Computed properties of Ru3Zn (P4/mmm)

Ru3Zn was derived from Co3Zn (P4/mmm) by replacing Co by Ru.

How was it computed?
r2SCAN: meta-GGA DFT (our DFT code), gave the structure
HSE06: hybrid DFT (our DFT code), relaxed for itself
PBEsol: plane-wave DFT (our DFT code), relaxed for itself

Computing times, on virtual CPUs of a shared AMD EPYC server
Method | k-points | One run
r2SCAN (our DFT code) | 15×15×5 | 23 s on 1 CPU
PBEsol (our DFT code) | 15×15×5 | 18 s on 1 CPU
r2SCAN+SOC (VASP) | 15×15×5 | not given
SCAN (VASP) | 15×15×5 | not given
SCAN+rVV10 (VASP) | 15×15×5 | not given
HSE06 (our DFT code) | 12×12×4 | 52 s on 4 CPUs
PBEsol+DMFT (w2dynamics) | 22×22×8 | not given
One run is the wall time to compute the 4-atom cell from scratch, at fixed geometry with those k-points, plus any analysis of its bands, orbitals and charges, which differs between methods. DMFT's k-points and times are for primitive cells, which can have fewer atoms, and one run covers its bands and all the iterations of its loop.

HSE06 tends to make a metal's bands too wide and its moments too large, so a GGA is often nearer to measurement. The density of states is a broadened average over interpolated bands, and can be 20% or more from the value at the Fermi level itself.

Where are the atoms?
data_Ru3Zn
_symmetry_space_group_name_H-M 'P4/mmm'
_symmetry_Int_Tables_number 123
_cell_length_a 2.716
_cell_length_b 2.716
_cell_length_c 7.337
_cell_angle_alpha 90
_cell_angle_beta 90
_cell_angle_gamma 90
loop_
_atom_site_label
_atom_site_fract_x
_atom_site_fract_y
_atom_site_fract_z
Ru1 0 0 0
Ru2 0.5 0.5 0.2468
Zn1 0 0 0.5

What does the calculation predict?
Property | Method and value
Formation energy (eV/atom) | r2SCAN gives 0.094, HSE06 gives 0.127, PBEsol gives 0.103
Volume per atom (Å³) | r2SCAN gives 13.53, HSE06 gives 13.41, PBEsol gives 13.36
Bulk modulus (GPa) | HSE06 gives 250, PBEsol gives 256
Density of states at E_F (states/eV per atom) | r2SCAN gives 1.10, HSE06 gives 0.85, PBEsol gives 1.12
Shear modulus (GPa) | HSE06 gives 114, PBEsol gives 120
Debye temperature from elasticity (K) | HSE06 gives 443, PBEsol gives 454

It has no band gap in r2SCAN, and the states at the Fermi level are mainly Ru d. It has none in HSE06 either. Dynamical mean-field theory (PBEsol+DMFT in w2dynamics; U = 4.7 eV and J = 0.62 eV on Ru d) describes the paramagnet at 600 K. Such results depend on U and J. The paramagnet is a Fermi liquid. It has a mass enhancement of 1.3 and no large unscreened d moment.

What is known of its stability?
At 0 K, r2SCAN finds no imaginary vibration at the zone centre. In r2SCAN it is unstable against its elements.